Relaxed structures: Si3N4

Biaxial strain was applied to Si3N4 in the (10-10) plane. Positive strain is tensile. The atoms and the rest of the lattice relaxed, so that the only stress is the imposed one.

Si3N4 (P31c), -0.8% biaxial strain in the (10-10) plane, relaxed in PBE (VASP):
{"group": "Cc", "cell": {"a": 7.747, "b": 13.595, "c": 5.615, "beta": 90.0}, "sites": [["N", "4a", 0.0007, 0, 0.5101], ["N", "4a", 0.1564, 0.1597, 0.7647], ["N", "4a", 0.1608, 0.1576, 0.264], ["N", "4a", 0.1832, 0.4976, 0.7653], ["N", "4a", 0.2817, 0.328, 0.5299], ["N", "4a", 0.3506, 0.3053, 0.031], ["N", "4a", 0.3674, 0.0226, 0.0318], ["N", "4a", 0.4995, 0.1668, 0.3615], ["Si", "4a", 0.0405, 0.1262, 0.5112], ["Si", "4a", 0.1703, 0.0837, 0.0107], ["Si", "4a", 0.2025, 0.2848, 0.8035], ["Si", "4a", 0.2897, 0.4564, 0.511], ["Si", "4a", 0.3258, 0.244, 0.3036], ["Si", "4a", 0.4709, 0.042, 0.3055]]}

Si3N4 (P31c), -1.6% biaxial strain in the (10-10) plane, relaxed in PBE (VASP):
{"group": "Cc", "cell": {"a": 7.684, "b": 13.667, "c": 5.569, "beta": 90.0}, "sites": [["N", "4a", 0.0015, 0, 0.0093], ["N", "4a", 0.1581, 0.1599, 0.7635], ["N", "4a", 0.1599, 0.1579, 0.262], ["N", "4a", 0.1833, 0.4969, 0.7658], ["N", "4a", 0.281, 0.3284, 0.529], ["N", "4a", 0.3506, 0.3057, 0.0312], ["N", "4a", 0.3675, 0.0224, 0.0334], ["N", "4a", 0.4988, 0.1672, 0.3638], ["Si", "4a", 0.0405, 0.1256, 0.5105], ["Si", "4a", 0.1709, 0.0838, 0.0095], ["Si", "4a", 0.2023, 0.2845, 0.8034], ["Si", "4a", 0.2898, 0.4559, 0.5107], ["Si", "4a", 0.325, 0.2442, 0.3036], ["Si", "4a", 0.4709, 0.043, 0.3081]]}

Si3N4 (P31c), -2.4% biaxial strain in the (10-10) plane, relaxed in PBE (VASP):
{"group": "Cc", "cell": {"a": 7.622, "b": 13.736, "c": 5.524, "beta": 90.0}, "sites": [["N", "4a", 0.0021, 0, 0.0081], ["N", "4a", 0.1591, 0.1581, 0.2604], ["N", "4a", 0.1595, 0.1601, 0.7626], ["N", "4a", 0.1832, 0.4968, 0.765], ["N", "4a", 0.2802, 0.3286, 0.5282], ["N", "4a", 0.3509, 0.3057, 0.0315], ["N", "4a", 0.3677, 0.0224, 0.0348], ["N", "4a", 0.4983, 0.1673, 0.367], ["Si", "4a", 0.0404, 0.1251, 0.5101], ["Si", "4a", 0.1714, 0.0838, 0.0084], ["Si", "4a", 0.202, 0.2842, 0.8035], ["Si", "4a", 0.2898, 0.4554, 0.5097], ["Si", "4a", 0.3244, 0.2441, 0.304], ["Si", "4a", 0.4709, 0.0438, 0.3105]]}

Si3N4 (P31c), -2.4% biaxial strain in the (10-10) plane, other dimensions held, relaxed in PBE (VASP):
{"group": "Cc", "cell": {"a": 7.622, "b": 13.526, "c": 5.524, "beta": 90.0}, "sites": [["N", "4a", 0.0013, 0, 0.0074], ["N", "4a", 0.1585, 0.159, 0.2599], ["N", "4a", 0.1604, 0.1597, 0.7613], ["N", "4a", 0.1822, 0.4985, 0.7627], ["N", "4a", 0.2809, 0.3286, 0.5302], ["N", "4a", 0.3512, 0.3057, 0.0323], ["N", "4a", 0.3671, 0.0226, 0.0344], ["N", "4a", 0.4989, 0.1671, 0.3693], ["Si", "4a", 0.041, 0.1257, 0.5095], ["Si", "4a", 0.1707, 0.084, 0.0085], ["Si", "4a", 0.2025, 0.2846, 0.8048], ["Si", "4a", 0.2894, 0.4561, 0.5092], ["Si", "4a", 0.3252, 0.2442, 0.3051], ["Si", "4a", 0.4707, 0.0428, 0.3092]]}
